Relaxed structures: TiSi

The amount of Mg in TiSi was varied, by putting it in place of one Si atom in cells of 32, 16 and 8 atoms. In each cell the atoms and the lattice relaxed.

TiSi (Pnma), relaxed in BEEF-vdW (VASP):
{"group": "Pnma", "cell": {"a": 6.517, "b": 3.638, "c": 4.998}, "sites": [["Si", "4c", 0.0442, 0.25, 0.6453], ["Ti", "4c", 0.1759, 0.25, 0.1285]]}

Mg substituting for Si in TiSi (Pnma), 6.25% Mg, relaxed in r2SCAN (our DFT code):
32
Lattice="-6.5306 0 -5.0215 6.5299 0 -5.0205 0.0004 -7.3134 5.021" pbc="T T T"
Si -0.277 -0.922 -8.254
Ti 2.175 -1.018 -6.923
Si 0.276 -2.756 -6.815
Si -2.985 -2.734 -5.756
Ti -1.174 -4.579 -5.674
Ti -1.192 -1.008 -5.641
Ti 1.147 -6.399 -4.423
Ti 1.144 -2.727 -4.387
Si 2.971 -4.582 -4.325
Si -3.559 -0.903 -4.325
Si 2.994 -0.931 -4.302
Ti -2.14 -6.399 -3.2
Si -0.276 -4.563 -3.233
Ti 4.408 -2.76 -3.162
Ti -2.122 -2.725 -3.162
Si -0.291 -0.903 -3.23
Ti -4.423 -4.597 -1.869
Ti 2.175 -4.468 -1.902
Ti 2.107 -0.888 -1.868
Si 0.276 -2.729 -1.794
Mg 0.336 -6.399 -1.662
Si -2.903 -6.399 -0.758
Si 3.472 -6.399 -0.75
Si -2.985 -2.751 -0.735
Ti -1.173 -0.906 -0.653
Ti -1.191 -4.477 -0.62
Ti 1.145 -2.758 0.634
Si 2.994 -4.554 0.719
Ti 1.233 -6.399 0.819
Si -0.29 -4.582 1.791
Ti -2.129 -6.399 1.862
Si 0.25 -6.399 3.26

Mg substituting for Si in TiSi (Pnma), 6.25% Mg, relaxed in PBEsol (our DFT code):
32
Lattice="-6.4842 0 -4.9949 6.4837 0 -4.9942 0.0003 -7.282 4.9945" pbc="T T T"
Si -0.276 -0.915 -8.218
Ti 2.157 -1.011 -6.883
Si 0.275 -2.743 -6.771
Si -2.964 -2.723 -5.734
Ti -1.167 -4.557 -5.647
Ti -1.185 -1.002 -5.616
Ti 1.139 -6.372 -4.393
Ti 1.138 -2.717 -4.36
Si 2.949 -4.562 -4.293
Si -3.535 -0.899 -4.293
Si 2.972 -0.927 -4.271
Ti -2.12 -6.372 -3.186
Si -0.276 -4.546 -3.224
Si -0.29 -0.9 -3.223
Ti -2.104 -2.715 -3.149
Ti 4.38 -2.747 -3.149
Ti -4.392 -4.575 -1.855
Ti 2.157 -4.451 -1.888
Ti 2.092 -0.886 -1.855
Si 0.275 -2.718 -1.777
Mg 0.335 -6.372 -1.643
Si -2.884 -6.372 -0.762
Si 3.453 -6.372 -0.756
Si -2.964 -2.739 -0.739
Ti -1.167 -0.905 -0.652
Ti -1.185 -4.459 -0.622
Ti 1.138 -2.745 0.635
Si 2.972 -4.534 0.723
Ti 1.227 -6.372 0.819
Ti -2.112 -6.372 1.847
Si -0.29 -4.562 1.772
Si 0.25 -6.372 3.25

Mg substituting for Si in TiSi (Pnma), 6.25% Mg, relaxed in BEEF-vdW (VASP):
32
Lattice="-6.5451 0 -5.0317 6.5446 0 -5.0309 0.0003 -7.3203 5.0313" pbc="T T T"
Si -0.28 -0.924 -8.275
Ti 2.18 -1.018 -6.938
Si 0.278 -2.759 -6.826
Si -2.991 -2.737 -5.77
Ti -1.176 -4.582 -5.685
Ti -1.193 -1.008 -5.652
Ti 1.147 -6.405 -4.43
Ti 1.146 -2.73 -4.397
Si 2.976 -4.587 -4.331
Si -3.569 -0.904 -4.331
Si 2.999 -0.933 -4.308
Ti -2.142 -6.405 -3.206
Si -0.28 -4.566 -3.244
Ti 4.418 -2.762 -3.167
Ti -2.127 -2.728 -3.167
Si -0.293 -0.904 -3.24
Ti -4.431 -4.599 -1.873
Ti 2.181 -4.472 -1.907
Ti 2.114 -0.891 -1.873
Si 0.279 -2.732 -1.795
Mg 0.34 -6.405 -1.66
Si -2.909 -6.405 -0.763
Si 3.484 -6.405 -0.756
Si -2.991 -2.753 -0.738
Ti -1.176 -0.909 -0.654
Ti -1.193 -4.482 -0.621
Ti 1.146 -2.76 0.635
Si 2.999 -4.558 0.724
Ti 1.236 -6.405 0.821
Si -0.293 -4.586 1.791
Ti -2.134 -6.405 1.865
Si 0.253 -6.405 3.269

Mg substituting for Si in TiSi (Pnma), 6.25% Mg, relaxed in r2SCAN+D3(BJ)-ATM (our DFT code):
32
Lattice="-6.4963 0 -5.0032 6.4967 0 -5.0037 -0.0002 -7.2861 5.0034" pbc="T T T"
Si -0.274 -0.918 -8.226
Ti 2.165 -1.012 -6.899
Si 0.275 -2.745 -6.791
Ti -1.166 -4.561 -5.654
Si -2.97 -2.724 -5.735
Ti -1.184 -1.001 -5.623
Ti 1.141 -6.375 -4.406
Ti 1.139 -2.718 -4.371
Si 2.957 -4.565 -4.309
Si -3.54 -0.9 -4.309
Si 2.979 -0.928 -4.287
Ti -2.127 -6.375 -3.187
Si -0.274 -4.547 -3.222
Ti -2.112 -2.716 -3.151
Ti 4.385 -2.748 -3.151
Si -0.29 -0.9 -3.219
Ti -4.399 -4.58 -1.862
Ti 2.165 -4.453 -1.895
Ti 2.097 -0.885 -1.862
Si 0.275 -2.72 -1.787
Mg 0.337 -6.375 -1.656
Si -2.89 -6.375 -0.754
Si 3.455 -6.375 -0.748
Si -2.97 -2.741 -0.732
Ti -1.166 -0.904 -0.65
Ti -1.184 -4.463 -0.62
Ti 1.139 -2.747 0.633
Si 2.979 -4.537 0.716
Ti 1.224 -6.375 0.815
Si -0.29 -4.564 1.785
Ti -2.12 -6.375 1.855
Si 0.247 -6.375 3.248

Mg substituting for Si in TiSi (Pnma), 12.5% Mg, relaxed in r2SCAN (our DFT code):
16
Lattice="0.003 3.6761 -5.0533 0.003 -3.6761 -5.0533 -6.5688 0 0.0039" pbc="T T T"
Si -0.282 -0.919 -8.301
Ti -2.163 0.919 -8.268
Ti -4.383 -1.021 -6.971
Mg -6.232 0.919 -6.728
Si -2.997 -2.757 -5.791
Si -3.011 0.919 -5.832
Ti -1.225 -0.987 -5.687
Ti -1.225 2.825 -5.687
Ti -5.404 -2.757 -4.459
Si -3.562 -0.921 -4.357
Si -3.562 2.759 -4.357
Ti -5.334 0.919 -4.232
Si -0.285 -0.919 -3.248
Ti -2.126 0.919 -3.194
Ti -4.386 -0.817 -1.918
Si -6.324 0.919 -1.789

Mg substituting for Si in TiSi (Pnma), 12.5% Mg, relaxed in PBEsol (our DFT code):
16
Lattice="0.0032 3.6601 -5.0282 0.0032 -3.6601 -5.0282 -6.5177 0 0.0042" pbc="T T T"
Si -0.282 -0.911 -8.268
Ti -2.143 0.915 -8.23
Ti -4.35 -1.015 -6.934
Mg -6.18 0.915 -6.685
Si -2.973 -2.745 -5.769
Si -2.985 0.915 -5.812
Ti -1.214 -0.981 -5.662
Ti -1.214 2.811 -5.662
Ti -5.365 -2.745 -4.432
Si -3.536 -0.916 -4.328
Si -3.536 2.746 -4.328
Ti -5.294 0.915 -4.208
Si -0.285 -0.919 -3.24
Ti -2.11 0.915 -3.18
Ti -4.353 -0.815 -1.906
Si -6.273 0.915 -1.773

Mg substituting for Si in TiSi (Pnma), 12.5% Mg, relaxed in BEEF-vdW (VASP):
16
Lattice="0.0031 3.6811 -5.0647 0.0031 -3.6811 -5.0647 -6.5806 0 0.004" pbc="T T T"
Si -0.286 -0.92 -8.325
Ti -2.165 0.92 -8.285
Ti -4.389 -1.02 -6.988
Mg -6.24 0.92 -6.739
Si -3.001 -2.761 -5.807
Si -3.014 0.92 -5.849
Ti -1.225 -0.987 -5.699
Ti -1.225 2.828 -5.699
Ti -5.418 -2.761 -4.467
Si -3.57 -0.922 -4.365
Si -3.57 2.763 -4.365
Ti -5.346 0.92 -4.243
Si -0.289 -0.921 -3.26
Ti -2.132 0.92 -3.201
Ti -4.392 -0.82 -1.923
Si -6.333 0.92 -1.79

Mg substituting for Si in TiSi (Pnma), 12.5% Mg, relaxed in r2SCAN+D3(BJ)-ATM (our DFT code):
16
Lattice="0.0049 3.6612 -5.0341 0.0049 -3.6612 -5.0341 -6.5376 0 0.0064" pbc="T T T"
Si -0.278 -0.914 -8.271
Ti -2.148 0.915 -8.234
Ti -4.36 -1.015 -6.943
Mg -6.197 0.915 -6.699
Si -2.98 -2.746 -5.768
Si -2.997 0.915 -5.809
Ti -1.216 -0.979 -5.667
Ti -1.216 2.81 -5.667
Ti -5.376 -2.746 -4.438
Si -3.543 -0.917 -4.339
Si -3.543 2.748 -4.339
Ti -5.31 0.915 -4.216
Si -0.282 -0.916 -3.236
Ti -2.116 0.915 -3.181
Ti -4.365 -0.815 -1.909
Si -6.294 0.915 -1.777

Mg substituting for Si in TiSi (Pnma), 25% Mg, relaxed in r2SCAN (our DFT code):
8
Lattice="0 3.6874 0 -0.0598 0 5.1098 6.7202 0 -0.0771" pbc="T T T"
Si 3.085 2.766 0.615
Ti 1.277 0.922 0.819
Si 6.402 2.766 1.73
Ti 4.509 0.922 1.794
Ti 2.256 2.766 3.052
Mg 0.26 0.922 3.452
Si 3.559 0.922 4.262
Ti 5.294 2.766 4.407

Mg substituting for Si in TiSi (Pnma), 25% Mg, relaxed in PBEsol (our DFT code):
8
Lattice="0 3.6713 0 -0.0614 0 5.0794 6.6692 0 -0.0794" pbc="T T T"
Si 3.061 2.753 0.613
Ti 1.268 0.918 0.824
Si 6.35 2.753 1.711
Ti 4.474 0.918 1.778
Ti 2.234 2.753 3.029
Mg 0.26 0.918 3.446
Si 3.531 0.918 4.223
Ti 5.253 2.753 4.375

Mg substituting for Si in TiSi (Pnma), 25% Mg, relaxed in BEEF-vdW (VASP):
8
Lattice="0 3.6941 0 -0.0591 0 5.1212 6.7338 0 -0.0761" pbc="T T T"
Si 3.089 2.771 0.617
Ti 1.278 0.924 0.824
Si 6.411 2.771 1.731
Ti 4.517 0.924 1.8
Ti 2.262 2.771 3.055
Mg 0.264 0.924 3.468
Si 3.568 0.924 4.265
Ti 5.309 2.771 4.421

Mg substituting for Si in TiSi (Pnma), 25% Mg, relaxed in r2SCAN+D3(BJ)-ATM (our DFT code):
8
Lattice="0 3.6711 0 -0.0601 0 5.0919 6.684 0 -0.0776" pbc="T T T"
Si 3.068 2.753 0.612
Ti 1.265 0.918 0.814
Si 6.367 2.753 1.724
Ti 4.484 0.918 1.789
Ti 2.242 2.753 3.04
Mg 0.26 0.918 3.441
Si 3.539 0.918 4.245
Ti 5.271 2.753 4.391
